Relaxed structures: Fe2Si

In Fe2Si, the spins of the Fe atoms were started parallel, alternating in sign from one plane of Fe to the next, or absent. The atoms, the lattice and the sizes of the moments relaxed in each state.

Fe2Si (P4/mmm), spins ferromagnetic, relaxed in PBEsol (VASP):
{"group": "P4/mmm", "cell": {"a": 2.77, "c": 8.175}, "sites": [["Fe", "1a", 0, 0, 0], ["Fe", "1d", 0.5, 0.5, 0.5], ["Fe", "2g", 0, 0, 0.3278], ["Si", "2h", 0.5, 0.5, 0.168]]}

Fe2Si (P4/mmm), spins ferromagnetic, relaxed in r2SCAN (VASP) (doubtful):
{"group": "P4/mmm", "cell": {"a": 2.794, "c": 8.24}, "sites": [["Fe", "1a", 0, 0, 0], ["Fe", "1d", 0.5, 0.5, 0.5], ["Fe", "2g", 0, 0, 0.3265], ["Si", "2h", 0.5, 0.5, 0.1654]]}

Fe2Si (P4/mmm), spins alternating (110) planes, relaxed in PBEsol (VASP):
{"group": "P4/mmm", "cell": {"a": 2.724, "c": 8.368}, "sites": [["Fe", "1a", 0, 0, 0], ["Fe", "1d", 0.5, 0.5, 0.5], ["Fe", "2g", 0, 0, 0.3217], ["Si", "2h", 0.5, 0.5, 0.165]]}

Fe2Si (P4/mmm), spins alternating (110) planes, relaxed in r2SCAN (VASP):
{"group": "P4/mmm", "cell": {"a": 2.742, "c": 8.349}, "sites": [["Fe", "1a", 0, 0, 0], ["Fe", "1d", 0.5, 0.5, 0.5], ["Fe", "2g", 0, 0, 0.3204], ["Si", "2h", 0.5, 0.5, 0.1651]]}

Fe2Si (P4/mmm), no spin, relaxed in PBEsol (VASP):
{"group": "P4/mmm", "cell": {"a": 2.663, "c": 8.613}, "sites": [["Fe", "1a", 0, 0, 0], ["Fe", "1d", 0.5, 0.5, 0.5], ["Fe", "2g", 0, 0, 0.3192], ["Si", "2h", 0.5, 0.5, 0.1623]]}

Fe2Si (P4/mmm), no spin, relaxed in r2SCAN (VASP):
{"group": "P4/mmm", "cell": {"a": 2.67, "c": 8.577}, "sites": [["Fe", "1a", 0, 0, 0], ["Fe", "1d", 0.5, 0.5, 0.5], ["Fe", "2g", 0, 0, 0.3183], ["Si", "2h", 0.5, 0.5, 0.1623]]}
